Orthorhombic Na3TlI4 from first principles

The starting structure is a calculated one from the Alexandria database (agm006023812).

VASP relaxed the cell in r2SCAN, with PBE PAW potentials (Na_pv, I, Tl_d), a 450 eV cutoff, Gaussian smearing of 0.02 eV. A copy was also relaxed with PBEsol (GPAW) and the machine-learned potential MACE-MPA-0.

Computing times, on virtual CPUs of a shared Intel Xeon server
Method | k-points | One run
r2SCAN (VASP) | 4×4×6 | not given
r2SCAN (GPAW) | 4×4×6 | 9.4 min on 8 CPUs
PBEsol (GPAW) | 4×4×6 | 2.1 min on 2 CPUs
SCAN (VASP) | 4×4×6 | not given
TASK (VASP) | 4×4×6 | not given
DD-r2SCANH (VASP) | 2×2×3 | not given
HSE06 (VASP) | 2×2×3 | not given
MACE-MPA-0 | n/a | under 1 s on 1 CPU
One run is the wall time to compute the 8-atom cell from scratch, at fixed geometry with those k-points, plus any analysis of its bands, orbitals and charges, which differs between methods. One run of DD-r2SCANH (VASP) leaves out the run for its permittivity. Semilocal runs correct the energies, forces and stresses of HSE06 (VASP) for a coarse k-mesh, and a single run's time leaves them out.

The formation energy's elemental references include the I2 molecule.

The crystal is orthorhombic (Cmmm). Its primitive cell in fractional coordinates:
a, b, c = 8.146, 8.146, 4.656 Å; α, β, γ = 90°, 90°, 109.19°
Na 0 0 0
Na 0 0.5 0.5
Na 0.5 0 0.5
I 0.2314 0.2314 0.5
I 0.7686 0.7686 0.5
I 0.7588 0.2412 0
I 0.2412 0.7588 0
Tl 0.5 0.5 0

Na has 6 I at 3.19 to 3.32 Å; Tl has 6 I at 3.44 Å.

Formation energy (eV/atom): r2SCAN gives −1.407, PBEsol gives −1.250, MACE-MPA-0 gives −1.241
Bulk modulus (GPa): PBEsol gives 17, MACE-MPA-0 gives 15
Shear modulus (GPa): PBEsol gives 8, MACE-MPA-0 gives 7

At 0 K, PBEsol finds no imaginary vibration at the zone centre.